TiAlN2 (Cm)

This crystal was derived from TiAlN2 (P3m1; itself made from GaAlN2 by substitution) by rearranging the Al and Ti atoms into a pattern of space group Cm.

Structure relaxed by r2SCAN in the program VASP. Also run on that structure: the hybrid HSE06 (VASP). Relaxed separately: the machine-learned potential MACE-MPA-0.

Computing times, on virtual CPUs of a shared Intel Xeon server
Method | k-points | One run
r2SCAN (VASP) | 7×7×7 | not given
r2SCAN (GPAW) | 7×7×7 | 27 min on 8 CPUs
r2SCAN+rVV10 (VASP) | 7×7×7 | not given
r2SCAN-L (VASP) | 7×7×7 | not given
HSE06 (VASP) | 6×6×6 | not given
MACE-MPA-0 | n/a | 1 s on 1 CPU
One run is the wall time to compute the 16-atom cell from scratch, at fixed geometry with those k-points, plus any analysis of its bands, orbitals and charges, which differs between methods. HSE06 (VASP) takes its exact exchange from every second k-point along each axis.

The cell's proportions changed by 35% as it relaxed. HSE06 tends to make a metal's bands too wide and its moments too large, so a GGA is often nearer to measurement. The density of states is a broadened average over interpolated bands, and can be 20% or more from the value at the Fermi level itself.

Property | r2SCAN | HSE06 | MACE-MPA-0
Formation energy (eV/atom) | −1.573 | n/a | −1.387
Volume per atom (Å³) | 10.52 | n/a | 10.60
Bulk modulus (GPa) | n/a | n/a | 192
Density of states within 0.4 eV of E_F (states/eV per atom) | 0.30 | 0.18 | n/a

It has no band gap in r2SCAN, and the states at the Fermi level are mainly Ti d. It has none in HSE06 either.

A sample of this composition has been made, with a cell that fits Fm-3m (Rafaja et al., 2011).

At 0 K, MACE-MPA-0 finds no imaginary vibration in a supercell of 64 atoms. In r2SCAN another ordering, of space group Pmmn, lies 47 meV/atom lower.

data_TiAlN2
_symmetry_space_group_name_H-M 'Cm'
_symmetry_Int_Tables_number 8
_cell_length_a 8.373
_cell_length_b 6.808
_cell_length_c 7.212
_cell_angle_alpha 90
_cell_angle_beta 125
_cell_angle_gamma 90
loop_
_atom_site_label
_atom_site_fract_x
_atom_site_fract_y
_atom_site_fract_z
N1 0.1428 0 0.8385
N2 0.3826 0.2635 0.321
N3 0.6464 0 0.8402
N4 0.4685 0.2618 0.9892
N5 0.2182 0 0.5046
N6 0.7469 0 0.5284
Al1 0.2231 0.2515 0.9972
Al2 0.9738 0 0.5026
Ti1 0.4657 0 0.4892
Al3 0.894 0 0.8387
Ti2 0.1387 0.2594 0.334
Ti3 0.3957 0 0.8415